Relaxed structures: Zr3AlC

In Zr3AlC, a fraction x of the Zr atoms was replaced by Hf. Every composition used one cell of 10 atoms with 6 of these sites, and the atoms and the lattice relaxed.

Zr3AlC (Cmcm), relaxed in PBEsol:
{"group": "Cmcm", "cell": {"a": 3.368, "b": 11.569, "c": 9.082}, "sites": [["Al", "4c", 0, 0.2517, 0.25], ["C", "4a", 0, 0, 0], ["Zr", "4c", 0, 0.043, 0.75], ["Zr", "8f", 0, 0.3721, 0.5418]]}

HfZr2AlC (Cmc21), relaxed in PBEsol:
{"group": "Cmc2_1", "cell": {"a": 3.353, "b": 11.479, "c": 9.068}, "sites": [["Al", "4a", 0, 0.2501, 0.2506], ["C", "4a", 0, 0.0022, 0.499], ["Hf", "4a", 0, 0.3714, 0.9595], ["Zr", "4a", 0, 0.0424, 0.7501], ["Zr", "4a", 0, 0.3717, 0.5409]]}

Hf3Zr3Al2C2 (Cm), relaxed in PBEsol:
{"group": "Cm", "cell": {"a": 11.436, "b": 3.345, "c": 9.059, "beta": 90.03}, "sites": [["Al", "2a", 0.249, 0, 0.2511], ["Al", "2a", 0.25, 0.5, 0.7484], ["C", "2a", 0.0019, 0, 0.0007], ["C", "2a", 0.4996, 0.5, 0.5003], ["Hf", "2a", 0.128, 0.5, 0.4602], ["Hf", "2a", 0.1287, 0.5, 0.0405], ["Hf", "2a", 0.3712, 0, 0.5397], ["Zr", "2a", 0.0425, 0, 0.7497], ["Zr", "2a", 0.3708, 0, 0.9592], ["Zr", "2a", 0.4583, 0.5, 0.2502]]}

Hf5ZrAl2C2 (Amm2), relaxed in PBEsol:
{"group": "Amm2", "cell": {"a": 9.006, "b": 3.331, "c": 11.392}, "sites": [["Al", "2a", 0, 0, 0.2504], ["Al", "2b", 0.5, 0, 0.7509], ["C", "4c", 0.2483, 0, 0.9996], ["Hf", "2a", 0, 0, 0.9591], ["Hf", "4c", 0.2091, 0, 0.6287], ["Hf", "4c", 0.2887, 0, 0.3708], ["Zr", "2b", 0.5, 0, 0.0416]]}

Hf3AlC (Cmcm), relaxed in r2SCAN:
{"group": "Cmcm", "cell": {"a": 3.348, "b": 11.472, "c": 9.003}, "sites": [["Al", "4c", 0, 0.2508, 0.25], ["C", "4a", 0, 0, 0], ["Hf", "4c", 0, 0.0416, 0.75], ["Hf", "8f", 0, 0.371, 0.5405]]}
